Relaxed structures: NaCoO2

Films of NaCoO2 with (11-20) faces were cut to different thicknesses. Each has the bulk's composition, and bare surfaces. Indices refer to the conventional cell of the ordered crystal (R-3m). The in-plane lattice was held at the bulk's, and all atoms relaxed.

The (11-20) surface of NaCoO2 (R-3m), 4.3 Å film, spin-polarized, relaxed in PBEsol (VASP) (doubtful):
12
Lattice="5.3917 0 0 -1.5495 4.7605 0 0 0 15.8904" pbc="T T F"
Na -0.775 2.38 6.177
O 1.372 1.174 6.573
O 2.47 3.586 6.573
Co 2.696 0 6.788
Na 0 0 7.945
O 3.514 1.34 7.945
Co 1.921 2.38 7.945
O 0.328 3.42 7.945
Co 2.696 0 9.102
O 1.372 1.174 9.317
O 2.47 3.586 9.317
Na -0.775 2.38 9.713

The (11-20) surface of NaCoO2 (R-3m), 5.8 Å film, spin-polarized, relaxed in PBEsol (VASP) (doubtful):
16
Lattice="5.3917 0 0 -1.5495 4.7605 0 0 0 17.3356" pbc="T T F"
Na -0.775 2.38 6.214
O 1.365 1.182 6.546
O 2.477 3.579 6.546
Co 2.696 0 6.746
Na 0 0 7.865
Co 1.921 2.38 7.912
O 3.417 1.23 7.978
O 0.426 3.531 7.978
Co 2.696 0 9.423
O 1.2 1.15 9.358
O 2.642 3.61 9.358
Na -0.775 2.38 9.471
Co 1.921 2.38 10.589
O 3.252 1.199 10.79
O 0.59 3.562 10.79
Na 0 0 11.122

The (11-20) surface of NaCoO2 (R-3m), 7.2 Å film, spin-polarized, relaxed in PBEsol (VASP) (doubtful):
20
Lattice="5.3917 0 0 -1.5495 4.7605 0 0 0 18.7808" pbc="T T F"
Na -0.775 2.38 6.197
O 1.329 1.196 6.5
O 2.513 3.565 6.5
Co 2.696 0 6.61
Na 0 0 7.887
Co 1.921 2.38 7.91
O 3.4 1.175 8.016
O 0.442 3.585 8.016
Co 2.696 0 9.39
O 1.305 1.276 9.39
Na -0.775 2.38 9.39
O 2.537 3.485 9.39
O 3.4 1.175 10.765
O 0.442 3.585 10.765
Na 0 0 10.894
Co 1.921 2.38 10.87
Co 2.696 0 12.171
O 1.329 1.196 12.28
O 2.513 3.565 12.28
Na -0.775 2.38 12.584

The (11-20) surface of NaCoO2 (R-3m), 8.7 Å film, spin-polarized, relaxed in r2SCAN (VASP) (doubtful: the run may have ended in a false, metastable or unconverged electronic or spin state):
24
Lattice="5.4114 0.0101 0 -1.5462 4.7505 0 0 0 20.226" pbc="T T F"
Na -0.773 2.375 6.149
O 1.312 1.101 6.32
O 2.553 3.659 6.32
Co 2.706 0.005 6.552
Co 1.933 2.38 7.79
Na 0 0 7.864
O 3.452 1.154 7.981
O 0.413 3.606 7.981
Co 2.706 0.005 9.416
O 1.252 1.262 9.413
Na -0.773 2.375 9.406
O 2.613 3.498 9.413
Na 0 0 10.82
O 3.386 1.123 10.813
Co 1.933 2.38 10.81
O 0.479 3.638 10.813
O 1.186 1.231 12.245
O 2.679 3.529 12.245
Co 2.706 0.005 12.436
Na -0.773 2.375 12.362
Co 1.933 2.38 13.674
O 3.326 1.284 13.906
O 0.539 3.476 13.906
Na 0 0 14.077

The (11-20) surface of NaCoO2 (R-3m), 8.7 Å film, spin-polarized, relaxed in PBEsol (VASP) (doubtful):
24
Lattice="5.3917 0 0 -1.5495 4.7605 0 0 0 20.226" pbc="T T F"
Na -0.775 2.38 6.2
O 1.332 1.197 6.492
O 2.51 3.564 6.492
Co 2.696 0 6.628
Na 0 0 7.858
Co 1.921 2.38 7.901
O 3.405 1.176 8.037
O 0.438 3.584 8.037
Co 2.696 0 9.412
O 1.288 1.281 9.372
Na -0.775 2.38 9.44
O 2.555 3.479 9.372
Na 0 0 10.786
Co 1.921 2.38 10.815
O 3.329 1.099 10.854
O 0.513 3.661 10.854
O 1.212 1.204 12.189
O 2.63 3.557 12.189
Co 2.696 0 12.325
Na -0.775 2.38 12.368
Co 1.921 2.38 13.598
O 3.285 1.183 13.734
O 0.557 3.577 13.734
Na 0 0 14.026
